Relaxed structures: LaSb

In LaSb, one La atom in 16 was replaced by Ca, Ba or Hf. All runs used one cell of 32 atoms, in which the atoms and the lattice relaxed.

Ca substituting for La in LaSb (Fm-3m), 1 in 16, relaxed in PBEsol (VASP):
{"group": "Im-3m", "cell": {"a": 12.894}, "sites": [["Ca", "2a", 0, 0, 0], ["La", "6b", 0, 0, 0.5], ["La", "24h", 0, 0.2492, 0.2492], ["Sb", "8c", 0.25, 0.25, 0.25], ["Sb", "12d", 0, 0.25, 0.5], ["Sb", "12e", 0, 0, 0.2503]]}

Ba substituting for La in LaSb (Fm-3m), 1 in 16, relaxed in PBEsol (VASP):
{"group": "Im-3m", "cell": {"a": 12.961}, "sites": [["Ba", "2a", 0, 0, 0], ["La", "6b", 0, 0, 0.5], ["La", "24h", 0, 0.2502, 0.2502], ["Sb", "8c", 0.25, 0.25, 0.25], ["Sb", "12d", 0, 0.25, 0.5], ["Sb", "12e", 0, 0, 0.2574]]}

Hf substituting for La in LaSb (Fm-3m), 1 in 16, relaxed in PBEsol (VASP):
{"group": "Im-3m", "cell": {"a": 12.809}, "sites": [["Hf", "2a", 0, 0, 0], ["La", "6b", 0, 0, 0.5], ["La", "24h", 0, 0.2493, 0.2493], ["Sb", "8c", 0.25, 0.25, 0.25], ["Sb", "12d", 0, 0.25, 0.5], ["Sb", "12e", 0, 0, 0.2355]]}
